Relaxed structures: EuC2

Biaxial strain was applied to EuC2 in the (001) plane. Positive strain is tensile. The atoms and the rest of the lattice relaxed, so that the only stress is the imposed one.

EuC2 (I4/mmm), spin-polarized, relaxed in HSE12:
{"group": "I4/mmm", "cell": {"a": 4.064, "c": 6.732}, "sites": [["C", "4e", 0, 0, 0.4072], ["Eu", "2a", 0, 0, 0]]}

EuC2 (I4/mmm), +1% biaxial strain in the (001) plane, spin-polarized, relaxed in PBEsol:
{"group": "I4/mmm", "cell": {"a": 3.847, "c": 6.414}, "sites": [["C", "4e", 0, 0, 0.4004], ["Eu", "2a", 0, 0, 0]]}

EuC2 (I4/mmm), +1% biaxial strain in the (001) plane, spin-polarized, relaxed in r2SCAN:
{"group": "I4/mmm", "cell": {"a": 3.956, "c": 6.535}, "sites": [["C", "4e", 0, 0, 0.4032], ["Eu", "2a", 0, 0, 0]]}

EuC2 (I4/mmm), +2% biaxial strain in the (001) plane, spin-polarized, relaxed in PBEsol:
{"group": "I4/mmm", "cell": {"a": 3.885, "c": 6.416}, "sites": [["C", "4e", 0, 0, 0.4005], ["Eu", "2a", 0, 0, 0]]}

EuC2 (I4/mmm), +2% biaxial strain in the (001) plane, spin-polarized, relaxed in r2SCAN:
{"group": "I4/mmm", "cell": {"a": 3.996, "c": 6.537}, "sites": [["C", "4e", 0, 0, 0.4033], ["Eu", "2a", 0, 0, 0]]}

EuC2 (I4/mmm), +3% biaxial strain in the (001) plane, spin-polarized, relaxed in PBEsol:
{"group": "I4/mmm", "cell": {"a": 3.923, "c": 6.418}, "sites": [["C", "4e", 0, 0, 0.4006], ["Eu", "2a", 0, 0, 0]]}

EuC2 (I4/mmm), +3% biaxial strain in the (001) plane, spin-polarized, relaxed in r2SCAN:
{"group": "I4/mmm", "cell": {"a": 4.035, "c": 6.538}, "sites": [["C", "4e", 0, 0, 0.4033], ["Eu", "2a", 0, 0, 0]]}

EuC2 (I4/mmm), +3% biaxial strain in the (001) plane, spin-polarized, relaxed in HSE06:
{"group": "I4/mmm", "cell": {"a": 4.17, "c": 6.694}, "sites": [["C", "4e", 0, 0, 0.4064], ["Eu", "2a", 0, 0, 0]]}

EuC2 (I4/mmm), +3% biaxial strain in the (001) plane, spin-polarized, relaxed in HSE12:
{"group": "I4/mmm", "cell": {"a": 4.186, "c": 6.712}, "sites": [["C", "4e", 0, 0, 0.4069], ["Eu", "2a", 0, 0, 0]]}

EuC2 (I4/mmm), +3% biaxial strain in the (001) plane, other dimensions held, spin-polarized, relaxed in PBEsol:
{"group": "I4/mmm", "cell": {"a": 3.923, "c": 6.412}, "sites": [["C", "4e", 0, 0, 0.4005], ["Eu", "2a", 0, 0, 0]]}

EuC2 (I4/mmm), +3% biaxial strain in the (001) plane, other dimensions held, spin-polarized, relaxed in r2SCAN:
{"group": "I4/mmm", "cell": {"a": 4.035, "c": 6.532}, "sites": [["C", "4e", 0, 0, 0.4032], ["Eu", "2a", 0, 0, 0]]}
